Computed properties of Ba5Al9 (R-3m)

Ba5Al9 was derived from Sr5Al9 (R-3m) by replacing Sr by Ba.

Method
Structure relaxed by PBE in the program GPAW. Also run on that structure: LAK (VASP). Relaxed separately: the machine-learned potential PET-MAD-S 1.6.

Computing times, on virtual CPUs of a shared server
Method | k-points | One run
PBE (GPAW) | 6×6×6 | 4.7 min on 8 CPUs
LAK (VASP) | 6×6×6 | not given
PET-MAD-S 1.6 | n/a | under 1 s on 1 CPU
One run is the wall time to compute the 14-atom cell from scratch, at fixed geometry with those k-points, plus any analysis of its bands, orbitals and charges, which differs between methods.

The density of states is a broadened average over interpolated bands, and can be 20% or more from the value at the Fermi level itself.

Structure
The crystal is trigonal (R-3m). Its primitive cell in extended XYZ format, in Å:
14
Lattice="-6.0705 0 0 3.0353 5.2572 0 3.0353 1.7524 -12.3056" pbc="T T T"
Al 0 0 0
Al 3.035 5.257 -4.47
Al -3.035 1.752 -7.835
Al -1.477 4.357 -2.426
Al 0 1.8 -2.426
Al 1.477 4.357 -2.426
Al -1.477 2.652 -9.879
Al 1.477 2.652 -9.879
Al 0 5.21 -9.879
Ba 0 3.505 -6.153
Ba 3.035 5.257 -8.019
Ba -3.035 1.752 -4.286
Ba 3.035 5.257 -11.693
Ba -3.035 1.752 -0.612

Properties
Method | Formation energy (eV/atom) | Volume per atom (Å³) | Bulk modulus (GPa) | Density of states within 0.4 eV of E_F (states/eV per atom)
PBE | −0.229 | 28.05 | n/a | 0.50
PET-MAD-S 1.6 | −0.292 | 27.75 | 38 | n/a
LAK | n/a | n/a | n/a | 0.41

It has no band gap in PBE, and the states at the Fermi level are mainly Al p and Ba d.

Stability
At 0 K, PET-MAD-S 1.6 finds no imaginary vibration in a supercell of 56 atoms.